Relaxed structures: TiSi

A uniaxial stress strained TiSi along [001]. Positive strain is tensile. The atoms and the rest of the lattice relaxed, so that the only stress is the imposed one.

TiSi (Cmmm), -1.2% uniaxial strain along [001], relaxed in PBEsol (VASP):
{"group": "Cmmm", "cell": {"a": 3.625, "b": 4.148, "c": 3.745}, "sites": [["Si", "2d", 0, 0, 0.5], ["Ti", "2b", 0, 0.5, 0]]}

TiSi (Cmmm), -2.4% uniaxial strain along [001], relaxed in PBEsol (VASP):
{"group": "Cmmm", "cell": {"a": 3.641, "b": 4.173, "c": 3.699}, "sites": [["Si", "2d", 0, 0, 0.5], ["Ti", "2b", 0, 0.5, 0]]}

TiSi (Cmmm), -3.6% uniaxial strain along [001], relaxed in PBEsol (VASP):
{"group": "Cmmm", "cell": {"a": 3.656, "b": 4.199, "c": 3.654}, "sites": [["Si", "2d", 0, 0, 0.5], ["Ti", "2b", 0, 0.5, 0]]}

TiSi (Cmmm), -3.6% uniaxial strain along [001], other dimensions held, relaxed in PBEsol (VASP):
{"group": "Cmmm", "cell": {"a": 3.607, "b": 4.131, "c": 3.654}, "sites": [["Si", "2d", 0, 0, 0.5], ["Ti", "2b", 0, 0.5, 0]]}
